Relaxed structures: CuNbO3

In CuNbO3, every Cu atom was replaced by Cr, Co or Cd. Each began in the structure of CuNbO3, and the atoms and the lattice relaxed within its symmetry.

CuNbO3 (R-3), unstable to distortion according to a learned potential, relaxed in PBEsol (VASP):
{"group": "R-3", "cell": {"a": 5.228, "c": 14.097}, "sites": [["Cu", "6c", 0, 0, 0.1302], ["Nb", "6c", 0, 0, 0.3511], ["O", "18f", 0.0146, 0.3694, 0.9223]]}

CdNbO3 (R-3m), held on the lattice of CuNbO3, relaxed in PBEsol (VASP) (doubtful: a control may not isolate what it is meant to, or may not be quite as described):
{"group": "R-3m", "cell": {"a": 5.228, "c": 14.096}, "sites": [["Cd", "6c", 0, 0, 0.1039], ["Nb", "6c", 0, 0, 0.346], ["O", "18h", 0.0155, 0.5077, 0.911]]}
